Relaxed structures: InGa2Al3As6

In InGa2Al3As6, a fraction x of the As atoms was replaced by P. Every composition used one cell of 12 atoms with 6 of these sites, and the atoms and the lattice relaxed.

InGa2Al3As6 (Cm), relaxed in PBEsol:
{"group": "Cm", "cell": {"a": 15.067, "b": 4.049, "c": 9.645, "beta": 105.79}, "sites": [["Al", "2a", 0.0542, 0, 0.6087], ["Al", "2a", 0.1092, 0, 0.2265], ["Al", "2a", 0.2795, 0.5, 0.5526], ["As", "2a", 0.0923, 0.5, 0.0771], ["As", "2a", 0.1498, 0.5, 0.6647], ["As", "2a", 0.2645, 0, 0.4008], ["As", "2a", 0.3289, 0, 0.02], ["As", "2a", 0.4315, 0.5, 0.7361], ["As", "2a", 0.4848, 0.5, 0.3488], ["Ga", "2a", 0.3902, 0, 0.2808], ["Ga", "2a", 0.446, 0, 0.8883], ["In", "2a", 0.2211, 0.5, 0.9435]]}
